Relaxed structures: RhAl3

One point defect at a time was put into RhAl3: Al vacancy; H interstitial. The perfect cell has 32 atoms. Its lattice was held, and the atoms relaxed.

A neutral Al vacancy in RhAl3 (Pm-3m), 32-atom cell, relaxed in PBEsol (VASP):
{"group": "P4/mmm", "cell": {"a": 7.687, "c": 7.687}, "sites": [["Al", "1a", 0, 0, 0], ["Al", "1b", 0, 0, 0.5], ["Al", "1d", 0.5, 0.5, 0.5], ["Al", "2e", 0, 0.5, 0.5], ["Al", "2f", 0, 0.5, 0], ["Al", "8s", 0, 0.2513, 0.2562], ["Al", "8t", 0.258, 0.5, 0.2313], ["Rh", "4j", 0.2378, 0.2378, 0], ["Rh", "4k", 0.2537, 0.2537, 0.5]]}

A neutral H interstitial in RhAl3 (Pm-3m), 32-atom cell, relaxed in PBEsol (VASP):
{"group": "Pm-3m", "cell": {"a": 7.687}, "sites": [["Al", "6e", 0, 0, 0.256], ["Al", "6f", 0.2505, 0.5, 0.5], ["Al", "12h", 0, 0.2512, 0.5], ["H", "1a", 0, 0, 0], ["Rh", "8g", 0.2483, 0.2483, 0.2483]]}
